TiRuCu4 (F-43m)

TiRuCu4 was modelled from TiAgCu4 (F-43m) by replacing Ag by Ru.

r2SCAN: meta-GGA DFT (our DFT code), gave the structure
HSE06: hybrid DFT (our DFT code), relaxed for itself

Computing times, on virtual CPUs of a shared AMD EPYC server
Method | k-points | One run
r2SCAN (our DFT code) | 10×10×10 | 47 s on 1 CPU
r2SCAN+rVV10 (VASP) | 10×10×10 | not given
r2SCAN-L (VASP) | 10×10×10 | not given
HSE06 (our DFT code) | 8×8×8 | 49 s on 6 CPUs
HSE12 (our DFT code) | 8×8×8 | 43 s on 6 CPUs
One run is the wall time to compute the 6-atom cell from scratch, at fixed geometry with those k-points, plus any analysis of its bands, orbitals and charges, which differs between methods.

The plasma energy is the unscreened one, from the bands' slopes on the Fermi surface, which was sampled on a fine grid of its own, and not on the k-mesh. It is not the plasmon's energy, which is shifted by transitions between bands. Among metals that have been measured, Drude fits to optical data mostly come within 10% of such values for simple and noble metals. They are up to about 40% lower for transition metals and their compounds, and lower still for strongly correlated ones. The resistivity is only the part that phonons cause in a perfect, ordered crystal, by the Boltzmann equation with harmonic phonons and no thermal expansion. In tests, half of 74 compounds measured 1.1 to 2 times r2SCAN's value, or 1.2 to 2.1 times PBEsol's, in part from their defects. A quarter measured more, carbides often several times as much, and a few about a third less than was computed. With a mean free path under about 3 nm a real metal's resistivity begins to saturate. That is left out, and may be why PBEsol puts titanium's and vanadium's about 25% high. Vanadium's is 60% high in r2SCAN, which makes its coupling too strong. HSE06 tends to make a metal's bands too wide and its moments too large, so a GGA is often nearer to measurement.

Formation energy (eV/atom): r2SCAN gives −0.045, HSE06 gives 0.032
Volume per atom (Å³): r2SCAN gives 12.47, HSE06 gives 12.66
Resistivity from phonons at 300 K (mean over directions), in μΩ cm: r2SCAN gives 80.0
Drude plasma energy (mean over directions), in eV: r2SCAN gives 2.48

It has no band gap in r2SCAN. It has none in HSE06 or HSE12 either.

At 0 K, r2SCAN finds no imaginary vibration in a supercell of 162 atoms.

The crystal is cubic, F-43m (No. 216), with a = 6.688 Å. Its sites are Ti 4a (0, 0, 0); Cu 16e (0.125, 0.125, 0.625); Ru 4c (1/4, 1/4, 1/4).